Relaxed structures: MoSeTe

In a sheet of MoSeTe, every Mo atom was replaced by V, Hf, W or Re. Each began in the structure of MoSeTe, and the atoms and the in-plane lattice relaxed within its symmetry.

A sheet of MoSeTe, relaxed in PBE (VASP):
3
Lattice="3.4373 0 0 -1.7187 2.9768 0 0 0 16.4976" pbc="T T F"
Te 1.719 0.992 6.508
Mo 0 1.985 8.374
Se 1.719 0.992 9.99

A sheet of VSeTe, spin-polarized, relaxed in PBE (VASP):
3
Lattice="3.473 0 0 -1.7365 3.0077 0 0 0 16.4054" pbc="T T F"
Te 1.737 1.003 6.515
V 0 2.005 8.358
Se 1.737 1.003 9.857

A sheet of HfSeTe, relaxed in PBE (VASP):
3
Lattice="3.7867 0 0 -1.8934 3.2794 0 0 0 16.5785" pbc="T T F"
Te 1.893 1.093 6.51
Hf 0 2.186 8.458
Se 1.893 1.093 10.028

A sheet of WSeTe, relaxed in PBE (VASP):
3
Lattice="3.4376 0 0 -1.7188 2.9771 0 0 0 16.5119" pbc="T T F"
Te 1.719 0.992 6.507
W 0 1.985 8.38
Se 1.719 0.992 10.006

A sheet of ReSeTe, unstable to distortion according to a learned potential, relaxed in PBE (VASP):
3
Lattice="3.5827 0 0 -1.7914 3.1027 0 0 0 16.472" pbc="T T F"
Te 1.791 1.034 6.637
Re 0 2.068 8.36
Se 1.791 1.034 9.835

A sheet of VSeTe, held on the lattice of MoSeTe, spin-polarized, relaxed in PBE (VASP):
3
Lattice="3.4375 0 0 -1.7187 2.9769 0 0 0 16.4976" pbc="T T F"
Te 1.719 0.992 6.552
V 0 1.985 8.405
Se 1.719 0.992 9.915
